Crystal record: TiPd6Ge3Si3 (P-6m2)

TiPd6Ge3Si3 was modelled from ZrCo6Ge3Si3 (P-6m2; itself made from ZrCo6Ge6 by substitution) by replacing Co by Pd, then replacing Zr by Ti.

The geometry is from PBEsol (420 eV cutoff) under symmetry constraints. Single-point runs followed with r2SCAN. Values from the machine-learned potential PET-OMat-S follow a separate relaxation.

Computing times, on virtual CPUs of a shared Intel Xeon (Granite Rapids) server
Method | k-points | One run
PBEsol | 7×7×4 | 2 min on 4 CPUs
r2SCAN | 7×7×4 | 3 min on 4 CPUs
PET-OMat-S | n/a | under 1 s on 1 CPU
One run is the wall time to compute the 13-atom cell from scratch, at fixed geometry with those k-points, plus any analysis of its bands, orbitals and charges, which differs between methods.

A machine-learned potential finds that this structure, once disturbed, distorts and gains at least 119 meV per atom. The density of states is a broadened average over interpolated bands, and can be 20% or more from the value at the Fermi level itself. Bulk TiPd6Ge3Si3 was computed with parallel spins. At its relaxed geometry under PBEsol, the lower of two antiparallel starts ends within 15 meV per magnetic atom, so the true order is left open.

The crystal is hexagonal (P-6m2). Its primitive cell in POSCAR format:
TiPd6Ge3Si3
1.0
2.7031 -4.6819 0
2.7031 4.6819 0
0 0 7.8578
Si Pd Ge Ti
3 6 3 1
Direct
0.6667 0.3333 0.5
0 0 0.3399
0 0 0.6601
0.998 0.499 0.7444
0.501 0.002 0.2556
0.501 0.499 0.2556
0.998 0.499 0.2556
0.501 0.002 0.7444
0.501 0.499 0.7444
0.3333 0.6667 0
0.6667 0.3333 0
0.3333 0.6667 0.5
0 0 0

At 0 K, PET-OMat-S finds it unstable, with imaginary vibration at the zone centre (down to 109i cm⁻¹).

Method | Formation energy (eV/atom) | Spin moment per atom (μB) | Volume per atom (Å³) | Density of states within 0.4 eV of E_F (states/eV per atom)
PBEsol | −0.380 | 0.06 | 15.30 | 0.52
PET-OMat-S | −0.300 | n/a | 16.06 | n/a
r2SCAN | n/a | 0.09 | n/a | 0.44

It has no band gap in PBEsol, and the states at the Fermi level are mainly Ti d and Pd d.